Crystal record: Co2HfGa2 (I4/mmm)

Co2HfGa2 was built from Co2HfSi2 (I4/mmm) by replacing Si by Ga.

How was it computed?
PBEsol: plane-wave DFT (VASP), gave the structure
MACE-MPA-0: machine-learned potential, relaxed for itself

Computing times, on virtual CPUs of a shared server
Method | k-points | One run
PBEsol (VASP) | 11×11×11 | 2.2 min on 1 CPU
TPSS (VASP) | 11×11×11 | 3.6 min on 4 CPUs
MACE-MPA-0 | n/a | under 1 s on 1 CPU
One run is the wall time to compute the 5-atom cell from scratch, at fixed geometry with those k-points, plus any analysis of its bands, orbitals and charges, which differs between methods.

A machine-learned potential finds that this structure, once disturbed, distorts and gains at least 10 meV per atom. The density of states is a broadened average over interpolated bands, and can be 20% or more from the value at the Fermi level itself. The properties listed below are for a state with no moment on Co.

What does the calculation predict?
Method | Formation energy (eV/atom) | Volume per atom (Å³) | Bulk modulus (GPa) | Density of states at E_F (states/eV per atom)
PBEsol | −0.305 | 14.17 | n/a | 0.53
MACE-MPA-0 | −0.272 | 14.67 | 156 | n/a

It has no band gap in PBEsol, and the states at the Fermi level are mainly Co d.

What is known of its stability?
At 0 K, MACE-MPA-0 finds it unstable, with imaginary vibration in a supercell of 40 atoms (down to 29i cm⁻¹).

Where are the atoms?
The crystal is tetragonal, I4/mmm (No. 139), with a = 3.833 Å, c = 9.642 Å. Its sites are Ga 4e (0, 0, 0.378); Co 4d (0, 1/2, 1/4); Hf 2a (0, 0, 0).